Relaxed structures: Cs5AuO2Te

In Cs5AuO2Te, every Te atom was replaced by S or Se. Each began in the structure of Cs5AuO2Te, and the atoms and the lattice relaxed within its symmetry.

Cs5AuO2Te (P4/mmm), relaxed in LDA (our DFT code):
{"group": "P4/mmm", "cell": {"a": 5.792, "c": 9.495}, "sites": [["Au", "1b", 0, 0, 0.5], ["Cs", "1a", 0, 0, 0], ["Cs", "4i", 0, 0.5, 0.267], ["O", "2g", 0, 0, 0.2921], ["Te", "1c", 0.5, 0.5, 0]]}

Cs5AuO2Te (P4/mmm), relaxed in OFR2 (VASP):
{"group": "P4/mmm", "cell": {"a": 5.909, "c": 9.699}, "sites": [["Au", "1b", 0, 0, 0.5], ["Cs", "1a", 0, 0, 0], ["Cs", "4i", 0, 0.5, 0.2671], ["O", "2g", 0, 0, 0.2931], ["Te", "1c", 0.5, 0.5, 0]]}

Cs5AuO2Te (P4/mmm), relaxed in optB88-vdW (CP2K):
{"group": "P4/mmm", "cell": {"a": 6.006, "c": 9.842}, "sites": [["Au", "1b", 0, 0, 0.5], ["Cs", "1a", 0, 0, 0], ["Cs", "4i", 0, 0.5, 0.2687], ["O", "2g", 0, 0, 0.2936], ["Te", "1c", 0.5, 0.5, 0]]}

Cs5AuO2S (P4/mmm), relaxed in r2SCAN (our DFT code):
{"group": "P4/mmm", "cell": {"a": 5.853, "c": 9.656}, "sites": [["Au", "1b", 0, 0, 0.5], ["Cs", "1a", 0, 0, 0], ["Cs", "4i", 0, 0.5, 0.2534], ["O", "2g", 0, 0, 0.2927], ["S", "1c", 0.5, 0.5, 0]]}

Cs5AuO2S (P4/mmm), relaxed in LDA (our DFT code):
{"group": "P4/mmm", "cell": {"a": 5.663, "c": 9.392}, "sites": [["Au", "1b", 0, 0, 0.5], ["Cs", "1a", 0, 0, 0], ["Cs", "4i", 0, 0.5, 0.2495], ["O", "2g", 0, 0, 0.2904], ["S", "1c", 0.5, 0.5, 0]]}

Cs5AuO2S (P4/mmm), relaxed in LAK (VASP):
{"group": "P4/mmm", "cell": {"a": 5.897, "c": 9.785}, "sites": [["Au", "1b", 0, 0, 0.5], ["Cs", "1a", 0, 0, 0], ["Cs", "4i", 0, 0.5, 0.2501], ["O", "2g", 0, 0, 0.293], ["S", "1c", 0.5, 0.5, 0]]}

Cs5AuO2Se (P4/mmm), relaxed in LDA (our DFT code):
{"group": "P4/mmm", "cell": {"a": 5.708, "c": 9.423}, "sites": [["Au", "1b", 0, 0, 0.5], ["Cs", "1a", 0, 0, 0], ["Cs", "4i", 0, 0.5, 0.2557], ["O", "2g", 0, 0, 0.2909], ["Se", "1c", 0.5, 0.5, 0]]}

Cs5AuO2Se (P4/mmm), relaxed in OFR2 (VASP):
{"group": "P4/mmm", "cell": {"a": 5.825, "c": 9.612}, "sites": [["Au", "1b", 0, 0, 0.5], ["Cs", "1a", 0, 0, 0], ["Cs", "4i", 0, 0.5, 0.2569], ["O", "2g", 0, 0, 0.2916], ["Se", "1c", 0.5, 0.5, 0]]}

Cs5AuO2Se (P4/mmm), relaxed in optB88-vdW (CP2K):
{"group": "P4/mmm", "cell": {"a": 5.923, "c": 9.765}, "sites": [["Au", "1b", 0, 0, 0.5], ["Cs", "1a", 0, 0, 0], ["Cs", "4i", 0, 0.5, 0.2594], ["O", "2g", 0, 0, 0.2925], ["Se", "1c", 0.5, 0.5, 0]]}

Cs5AuO2Se (P4/mmm), held on the lattice of Cs5AuO2Te, relaxed in LDA (our DFT code):
{"group": "P4/mmm", "cell": {"a": 5.792, "c": 9.495}, "sites": [["Au", "1b", 0, 0, 0.5], ["Cs", "1a", 0, 0, 0], ["Cs", "4i", 0, 0.5, 0.2557], ["O", "2g", 0, 0, 0.2917], ["Se", "1c", 0.5, 0.5, 0]]}

Cs5AuO2Se (P4/mmm), held on the lattice of Cs5AuO2Te, relaxed in LAK (VASP):
{"group": "P4/mmm", "cell": {"a": 6.051, "c": 9.911}, "sites": [["Au", "1b", 0, 0, 0.5], ["Cs", "1a", 0, 0, 0], ["Cs", "4i", 0, 0.5, 0.256], ["O", "2g", 0, 0, 0.2946], ["Se", "1c", 0.5, 0.5, 0]]}
